Monoclinic InAsAlN3 from first principles

InAsAlN3 was built from InGaAlN3 (P21; itself made from InGa2N3 by substitution) by replacing Ga by As.

PBEsol: plane-wave DFT (VASP), gave the structure
HSE06: hybrid DFT (VASP), at the PBEsol geometry
PET-OMat-S+D3(BJ): machine-learned potential, relaxed for itself

Computing times, on virtual CPUs of a shared server
Method | k-points | One run
PBEsol (VASP) | 5×5×5 | 3.4 min on 1 CPU
r2SCAN (VASP) | 5×5×5 | 4 min on 2 CPUs
HSE06 (VASP) | 3×3×3 | 4.1 min on 6 CPUs
PET-OMat-S+D3(BJ) | n/a | under 1 s on 1 CPU
One run is the wall time to compute the 12-atom cell from scratch, at fixed geometry with those k-points, plus any analysis of its bands, orbitals and charges, which differs between methods.

The HSE06 k-mesh misses a band edge, which was reached by a step of 0.61 eV along the PBEsol bands.

data_InAsAlN3
_symmetry_space_group_name_H-M 'P21'
_symmetry_Int_Tables_number 4
_cell_length_a 5.452
_cell_length_b 5.886
_cell_length_c 5.561
_cell_angle_alpha 90
_cell_angle_beta 119.23
_cell_angle_gamma 90
loop_
_atom_site_label
_atom_site_fract_x
_atom_site_fract_y
_atom_site_fract_z
N1 0.6141 0.0622 0.0285
N2 0.0062 0.6845 0.357
N3 0.2795 0.1398 0.3066
Al1 0.0329 0.5155 0.6667
As1 0.2675 0.0019 0.9823
In1 0.3528 0.5081 0.3317

Al has 4 N at 1.86 to 1.96 Å; In has 4 N at 2.12 to 2.22 Å; As has 3 N at 1.81 to 2.05 Å.

Property | Method and value
Band gap (eV) | PBEsol gives 1.22, HSE06 gives 2.13
Formation energy (eV/atom) | PBEsol gives −0.240, PET-OMat-S+D3(BJ) gives −0.252
Volume per atom (Å³) | PBEsol gives 12.98, PET-OMat-S+D3(BJ) gives 13.01
Bulk modulus (GPa) | PET-OMat-S+D3(BJ) gives 127
Harmonic-mean hole mass (m_e) | PBEsol gives 1.63
Highest TO phonon at Γ (cm⁻¹) | PBEsol gives 789, PET-OMat-S+D3(BJ) gives 789

In PBEsol the gap is indirect; the valence edge is mainly N p.

At 0 K, PBEsol finds no imaginary vibration at the zone centre.